Trigonal In2B3NAs4 from first principles

In2B3NAs4 was derived from In2Ga3NAs4 (R3m; itself made from GaAs by substitution) by replacing Ga by B.

Method
PBEsol: plane-wave DFT (VASP), gave the structure
PET-OMAD-S: machine-learned potential, relaxed for itself

Computing times, on virtual CPUs of a shared server
Method | k-points | One run
PBEsol (VASP) | 10×10×10 | 2.6 min on 6 CPUs
r2SCAN+rVV10 (VASP) | 10×10×10 | 13 min on 16 CPUs
PET-OMAD-S | n/a | under 1 s on 1 CPU
One run is the wall time to compute the 10-atom cell from scratch, at fixed geometry with those k-points, plus any analysis of its bands, orbitals and charges, which differs between methods.

An atom moved by 1.7 Å as the cell relaxed, so its bonds may not be those that it was built with. The cell's proportions changed by 56% as it relaxed. A machine-learned potential finds that this structure, once disturbed, distorts and gains at least 250 meV per atom. The density of states is a broadened average over interpolated bands, and can be 20% or more from the value at the Fermi level itself.

Properties
Property | PBEsol | PET-OMAD-S
Formation energy (eV/atom) | 0.172 | 0.183
Volume per atom (Å³) | 15.87 | 16.01
Density of states at E_F (states/eV per atom) | 0.20 | n/a

It has no band gap in PBEsol, and the states at the Fermi level are mainly As p and B p.

Stability
At 0 K, PET-OMAD-S finds it unstable, with imaginary vibration at the zone centre (down to 33i cm⁻¹). In PBEsol it is unstable against its elements.

Structure
The crystal is trigonal (R3m). Its primitive cell in extended XYZ format, in Å:
10
Lattice="3.049 0 0 -1.5245 -2.6405 0 0 1.7603 -19.7119" pbc="T T T"
N 1.524 -0.88 -17.738
B 1.524 -0.88 -19.257
B 1.524 0.88 -17.205
B 0 -1.76 -2.492
As 1.524 0.88 -15.113
As 0 0 -9.235
As 1.524 -0.88 -3.453
As 0 -1.76 -0.483
In 0 0 -12.038
In 1.524 -0.88 -6.475